Relaxed structures: Na3AlP2

One point defect at a time was put into Na3AlP2: Na vacancy (6-fold site); Al vacancy; Na interstitial. The perfect cell has 24 atoms. Its lattice was held, and the atoms relaxed.

A neutral Na vacancy (6-fold site) in Na3AlP2 (C2/c), 24-atom cell, relaxed in PBEsol (GPAW):
23
Lattice="-3.3685 6.5986 -3.0038 -3.3685 -6.5986 -3.0038 -6.7369 0 6.0075" pbc="T T T"
Al -6.73 0.005 -4.532
Na -4.644 -3.962 -3.375
P -8.058 1.337 -3.023
Na -5.379 2.49 -3.018
P -4.692 5.256 -3.003
P -5.438 -1.271 -2.94
Na -10.102 -0.019 -1.494
Na -3.393 -0.016 -1.474
Al -6.774 0.056 -1.473
Na -8.902 -4.072 0.005
Na -5.436 -2.564 0.007
P -8.05 -1.366 -0.009
P -5.448 1.399 0.027
Na -4.68 4.138 -0.041
Na -8.077 2.61 0.429
Na -10.162 -0.164 1.456
Al -6.719 -0.041 1.497
Na -3.348 0.091 1.484
P -5.334 -1.331 2.933
P -8.779 -5.236 2.976
Na -7.965 -2.512 3.036
P -8.093 1.185 3.021
Al -6.666 -0.098 4.509

A neutral Al vacancy in Na3AlP2 (C2/c), 24-atom cell, spin-polarized, relaxed in PBEsol (GPAW):
23
Lattice="-3.3685 6.5986 -3.0038 -3.3685 -6.5986 -3.0038 -6.7369 0 6.0075" pbc="T T T"
Na -5.513 2.361 -3.241
P -5.292 -1.418 -2.862
P -8.125 1.288 -2.927
Na -4.592 -4.238 -2.767
Na -10.105 -0.112 -1.502
Al -6.693 -0.009 -1.529
Na -3.368 0.121 -1.502
Na -4.581 4.217 -0.279
Na -8.761 -4.063 -0.061
P -1.445 -1.418 -0.142
P -8.028 -1.316 0.02
P -5.421 1.413 -0.01
Na -5.378 -2.504 0.054
Na -8.081 2.535 0.061
Na -10.103 -0.005 1.526
Na -3.371 -0.005 1.477
Al -6.737 0.065 1.502
P -8.718 -5.311 2.927
Na -8.096 -2.504 2.949
P -5.446 -1.316 2.984
P -8.053 1.413 3.014
Na -8.893 4.217 3.283
Al -6.781 -0.009 4.533

A neutral Na interstitial in Na3AlP2 (C2/c), 24-atom cell, relaxed in PBEsol (GPAW):
25
Lattice="-3.3685 6.5986 -3.0038 -3.3685 -6.5986 -3.0038 -6.7369 0 6.0075" pbc="T T T"
Al -6.76 -0.021 -4.439
Na -4.935 2.205 -3.214
P -8.009 1.453 -2.98
Na -4.544 -4.058 -2.949
P -5.416 -1.309 -2.892
P -4.732 5.157 -2.853
Na -10.149 -0.092 -1.558
Al -6.788 0.085 -1.442
Na -6.788 3.626 -1.442
Na -3.428 -0.092 -1.325
Na -5.767 -2.605 -0.15
P -8.161 -1.309 0.009
P -12.117 1.242 -0.003
Na -9.033 -4.058 0.066
P -5.567 1.453 0.097
Na -8.642 2.205 0.331
Na -4.441 3.993 0.27
Na -10.157 -0.242 1.562
Al -6.817 -0.021 1.555
Na -3.42 0.269 1.562
Na -8.136 -2.528 2.982
P -5.476 -1.442 2.973
P -8.197 1.242 3.127
Na -8.809 4.071 3.145
Al -6.788 -0.111 4.566
